Relaxed structures: TaMnNi5Rh

A uniaxial stress strained TaMnNi5Rh along [010]. Positive strain is tensile. Indices refer to the conventional cell of the ordered crystal (Pmmm). On the tetragonal axes of the simpler crystal in which Ni and Rh aren't told apart, [010] is of the type <100>. The atoms and the rest of the lattice relaxed, so that the only stress is the imposed one.

TaMnNi5Rh (Pmmm), spin-polarized, relaxed in MS1 (VASP):
{"group": "Pmmm", "cell": {"a": 3.648, "b": 5.112, "c": 5.143}, "sites": [["Mn", "1g", 0, 0.5, 0.5], ["Ni", "1e", 0, 0.5, 0], ["Ni", "4v", 0.5, 0.2561, 0.2448], ["Rh", "1c", 0, 0, 0.5], ["Ta", "1a", 0, 0, 0]]}

TaMnNi5Rh (Pmmm), spin-polarized, relaxed in SCAN (VASP):
{"group": "Pmmm", "cell": {"a": 3.637, "b": 5.098, "c": 5.128}, "sites": [["Mn", "1g", 0, 0.5, 0.5], ["Ni", "1e", 0, 0.5, 0], ["Ni", "4v", 0.5, 0.2563, 0.2456], ["Rh", "1c", 0, 0, 0.5], ["Ta", "1a", 0, 0, 0]]}

TaMnNi5Rh (Pmmm), -1.6% uniaxial strain along [010], spin-polarized, relaxed in r2SCAN (VASP):
{"group": "Pmmm", "cell": {"a": 3.687, "b": 5.054, "c": 5.172}, "sites": [["Mn", "1g", 0, 0.5, 0.5], ["Ni", "1e", 0, 0.5, 0], ["Ni", "4v", 0.5, 0.2563, 0.2446], ["Rh", "1c", 0, 0, 0.5], ["Ta", "1a", 0, 0, 0]]}

TaMnNi5Rh (Pmmm), -1.6% uniaxial strain along [010], spin-polarized, relaxed in PBEsol (VASP):
{"group": "Pmmm", "cell": {"a": 3.638, "b": 5.024, "c": 5.142}, "sites": [["Mn", "1g", 0, 0.5, 0.5], ["Ni", "1e", 0, 0.5, 0], ["Ni", "4v", 0.5, 0.2581, 0.2478], ["Rh", "1c", 0, 0, 0.5], ["Ta", "1a", 0, 0, 0]]}

TaMnNi5Rh (Pmmm), -1.6% uniaxial strain along [010], spin-polarized, relaxed in MS1 (VASP):
{"group": "Pmmm", "cell": {"a": 3.679, "b": 5.031, "c": 5.145}, "sites": [["Mn", "1g", 0, 0.5, 0.5], ["Ni", "1e", 0, 0.5, 0], ["Ni", "4v", 0.5, 0.2559, 0.245], ["Rh", "1c", 0, 0, 0.5], ["Ta", "1a", 0, 0, 0]]}

TaMnNi5Rh (Pmmm), -0.8% uniaxial strain along [010], spin-polarized, relaxed in r2SCAN (VASP):
{"group": "Pmmm", "cell": {"a": 3.672, "b": 5.095, "c": 5.169}, "sites": [["Mn", "1g", 0, 0.5, 0.5], ["Ni", "1e", 0, 0.5, 0], ["Ni", "4v", 0.5, 0.2565, 0.2445], ["Rh", "1c", 0, 0, 0.5], ["Ta", "1a", 0, 0, 0]]}

TaMnNi5Rh (Pmmm), -0.8% uniaxial strain along [010], spin-polarized, relaxed in PBEsol (VASP):
{"group": "Pmmm", "cell": {"a": 3.622, "b": 5.065, "c": 5.14}, "sites": [["Mn", "1g", 0, 0.5, 0.5], ["Ni", "1e", 0, 0.5, 0], ["Ni", "4v", 0.5, 0.2585, 0.2478], ["Rh", "1c", 0, 0, 0.5], ["Ta", "1a", 0, 0, 0]]}

TaMnNi5Rh (Pmmm), -0.8% uniaxial strain along [010], spin-polarized, relaxed in MS1 (VASP):
{"group": "Pmmm", "cell": {"a": 3.664, "b": 5.071, "c": 5.143}, "sites": [["Mn", "1g", 0, 0.5, 0.5], ["Ni", "1e", 0, 0.5, 0], ["Ni", "4v", 0.5, 0.256, 0.2449], ["Rh", "1c", 0, 0, 0.5], ["Ta", "1a", 0, 0, 0]]}

TaMnNi5Rh (Pmmm), +0.8% uniaxial strain along [010], spin-polarized, relaxed in r2SCAN (VASP):
{"group": "Pmmm", "cell": {"a": 3.642, "b": 5.164, "c": 5.177}, "sites": [["Mn", "1g", 0, 0.5, 0.5], ["Ni", "1c", 0, 0, 0.5], ["Ni", "4v", 0.5, 0.2444, 0.257], ["Rh", "1e", 0, 0.5, 0], ["Ta", "1a", 0, 0, 0]]}

TaMnNi5Rh (Pmmm), +0.8% uniaxial strain along [010], spin-polarized, relaxed in PBEsol (VASP):
{"group": "Pmmm", "cell": {"a": 3.591, "b": 5.134, "c": 5.147}, "sites": [["Mn", "1g", 0, 0.5, 0.5], ["Ni", "1c", 0, 0, 0.5], ["Ni", "4v", 0.5, 0.2476, 0.2594], ["Rh", "1e", 0, 0.5, 0], ["Ta", "1a", 0, 0, 0]]}

TaMnNi5Rh (Pmmm), +0.8% uniaxial strain along [010], spin-polarized, relaxed in MS1 (VASP):
{"group": "Pmmm", "cell": {"a": 3.632, "b": 5.142, "c": 5.153}, "sites": [["Mn", "1g", 0, 0.5, 0.5], ["Ni", "1c", 0, 0, 0.5], ["Ni", "4v", 0.5, 0.2447, 0.2564], ["Rh", "1e", 0, 0.5, 0], ["Ta", "1a", 0, 0, 0]]}

TaMnNi5Rh (Pmmm), +1.6% uniaxial strain along [010], spin-polarized, relaxed in r2SCAN (VASP):
{"group": "Pmmm", "cell": {"a": 3.626, "b": 5.162, "c": 5.218}, "sites": [["Mn", "1g", 0, 0.5, 0.5], ["Ni", "1c", 0, 0, 0.5], ["Ni", "4v", 0.5, 0.2444, 0.2573], ["Rh", "1e", 0, 0.5, 0], ["Ta", "1a", 0, 0, 0]]}

TaMnNi5Rh (Pmmm), +1.6% uniaxial strain along [010], spin-polarized, relaxed in PBEsol (VASP):
{"group": "Pmmm", "cell": {"a": 3.574, "b": 5.132, "c": 5.188}, "sites": [["Mn", "1g", 0, 0.5, 0.5], ["Ni", "1c", 0, 0, 0.5], ["Ni", "4v", 0.5, 0.2475, 0.2599], ["Rh", "1e", 0, 0.5, 0], ["Ta", "1a", 0, 0, 0]]}

TaMnNi5Rh (Pmmm), +1.6% uniaxial strain along [010], spin-polarized, relaxed in MS1 (VASP):
{"group": "Pmmm", "cell": {"a": 3.616, "b": 5.14, "c": 5.194}, "sites": [["Mn", "1g", 0, 0.5, 0.5], ["Ni", "1c", 0, 0, 0.5], ["Ni", "4v", 0.5, 0.2446, 0.2567], ["Rh", "1e", 0, 0.5, 0], ["Ta", "1a", 0, 0, 0]]}

TaMnNi5Rh (Pmmm), +1.6% uniaxial strain along [010], spin-polarized, relaxed in SCAN (VASP):
{"group": "Pmmm", "cell": {"a": 3.606, "b": 5.124, "c": 5.18}, "sites": [["Mn", "1g", 0, 0.5, 0.5], ["Ni", "1c", 0, 0, 0.5], ["Ni", "4v", 0.5, 0.2449, 0.2568], ["Rh", "1e", 0, 0.5, 0], ["Ta", "1a", 0, 0, 0]]}

TaMnNi5Rh (Pmmm), +1.6% uniaxial strain along [010], other dimensions held, spin-polarized, relaxed in r2SCAN (VASP):
{"group": "Pmmm", "cell": {"a": 3.657, "b": 5.167, "c": 5.218}, "sites": [["Mn", "1g", 0, 0.5, 0.5], ["Ni", "1c", 0, 0, 0.5], ["Ni", "4v", 0.5, 0.2442, 0.2566], ["Rh", "1e", 0, 0.5, 0], ["Ta", "1a", 0, 0, 0]]}

TaMnNi5Rh (Pmmm), +1.6% uniaxial strain along [010], other dimensions held, spin-polarized, relaxed in PBEsol (VASP):
{"group": "Pmmm", "cell": {"a": 3.606, "b": 5.137, "c": 5.188}, "sites": [["Mn", "1g", 0, 0.5, 0.5], ["Ni", "1c", 0, 0, 0.5], ["Ni", "4v", 0.5, 0.2474, 0.2592], ["Rh", "1e", 0, 0.5, 0], ["Ta", "1a", 0, 0, 0]]}

TaMnNi5Rh (Pmmm), +1.6% uniaxial strain along [010], other dimensions held, spin-polarized, relaxed in MS1 (VASP):
{"group": "Pmmm", "cell": {"a": 3.648, "b": 5.142, "c": 5.194}, "sites": [["Mn", "1g", 0, 0.5, 0.5], ["Ni", "1c", 0, 0, 0.5], ["Ni", "4v", 0.5, 0.2444, 0.256], ["Rh", "1e", 0, 0.5, 0], ["Ta", "1a", 0, 0, 0]]}
